Crystal record: MnOsPtGa (F-43m)

MnOsPtGa was derived from MnRuPtGa (F-43m; itself made from Co2MnGa by substitution) by replacing Ru by Os.

How was it computed?
VASP relaxed the cell in PBE, with PBE PAW potentials (Mn_pv, Ga_d, Os, Pt), a 500 eV cutoff, Gaussian smearing of 0.1 eV. That geometry also served for r2SCAN (GPAW). A copy was also relaxed with the machine-learned potential PET-OMat-S.

Computing times, on virtual CPUs of a shared server
Method | k-points | One run
PBE (VASP) | 11×11×11 | not given
r2SCAN (GPAW) | 11×11×11 | 6.2 min on 2 CPUs
PET-OMat-S | n/a | under 1 s on 1 CPU
One run is the wall time to compute the 4-atom cell from scratch, at fixed geometry with those k-points, plus any analysis of its bands, orbitals and charges, which differs between methods.

The formation energy's elemental references include antiferromagnetic fcc Mn. Bulk MnOsPtGa was computed with parallel spins. At its relaxed geometry under PBE, the lower of two antiparallel starts ends about 25 meV per magnetic atom lower, so the moment, gap and stability given are not the ground state's.

Where are the atoms?
data_MnOsPtGa
_symmetry_space_group_name_H-M 'F-43m'
_symmetry_Int_Tables_number 216
_cell_length_a 6.119
_cell_length_b 6.119
_cell_length_c 6.119
_cell_angle_alpha 90
_cell_angle_beta 90
_cell_angle_gamma 90
loop_
_atom_site_label
_atom_site_fract_x
_atom_site_fract_y
_atom_site_fract_z
Mn1 0 0 0.5
Ga1 0 0 0
Os1 0.25 0.25 0.75
Pt1 0.25 0.25 0.25

What does the calculation predict?
Formation energy (eV/atom): PBE gives −0.169, PET-OMat-S gives −0.191
Spin moment per atom (μB): PBE gives 1.00, r2SCAN gives 1.02
Volume per atom (Å³): PBE gives 14.32, PET-OMat-S gives 14.36
Bulk modulus (GPa): PET-OMat-S gives 202

It has no band gap in PBE, and the states at the Fermi level are mainly Os d and Mn d.

What is known of its stability?
At 0 K, PET-OMat-S finds no imaginary vibration in a supercell of 32 atoms.